Relaxed structures: FeSe

Films of FeSe with (11-20) faces were cut to different thicknesses. Each has the bulk's composition, and bare surfaces. The in-plane lattice was held at the bulk's, and all atoms relaxed.

FeSe (P63/mmc), spin-polarized, relaxed in PBE (GPAW):
{"group": "P6_3/mmc", "cell": {"a": 3.838, "c": 5.035}, "sites": [["Fe", "2a", 0, 0, 0], ["Se", "2c", "1/3", "2/3", 0.25]]}

The (11-20) surface of FeSe (P63/mmc), 3.8 Å film, spin-polarized, relaxed in PBE (GPAW):
8
Lattice="5.0348 0 0 0 6.6456 0 0 0 14.9135" pbc="T T F"
Se 1.259 1.661 6.043
Se 3.776 4.984 6.043
Fe 0 0 7.457
Fe 2.517 0 7.457
Fe 0 3.323 7.457
Fe 2.517 3.323 7.457
Se 3.776 1.661 8.871
Se 1.259 4.984 8.871

The (11-20) surface of FeSe (P63/mmc), 5.7 Å film, spin-polarized, relaxed in PBE (GPAW):
12
Lattice="5.0348 0 0 0 6.6456 0 0 0 16.8271" pbc="T T F"
Se 1.259 1.351 6.438
Se 3.776 5.295 6.438
Fe 0 3.323 6.938
Fe 2.517 3.323 6.938
Fe 0 0 8.414
Fe 2.517 0 8.414
Se 3.776 2.045 8.414
Se 1.259 4.6 8.414
Fe 0 3.323 9.889
Fe 2.517 3.323 9.889
Se 1.259 1.351 10.389
Se 3.776 5.295 10.389

The (11-20) surface of FeSe (P63/mmc), 7.7 Å film, spin-polarized, relaxed in PBE (GPAW):
16
Lattice="5.0348 0 0 0 6.6456 0 0 0 18.7406" pbc="T T F"
Se 1.259 1.662 5.138
Se 3.776 4.984 5.138
Fe 0 0 6.533
Fe 2.517 0 6.533
Fe 0 3.323 6.533
Fe 2.517 3.323 6.533
Se 3.776 1.662 7.939
Se 1.259 4.984 7.939
Se 1.259 1.661 10.802
Se 3.776 4.984 10.802
Fe 0 0 12.208
Fe 2.517 0 12.208
Fe 0 3.323 12.208
Fe 2.517 3.323 12.208
Se 3.776 1.661 13.603
Se 1.259 4.984 13.603
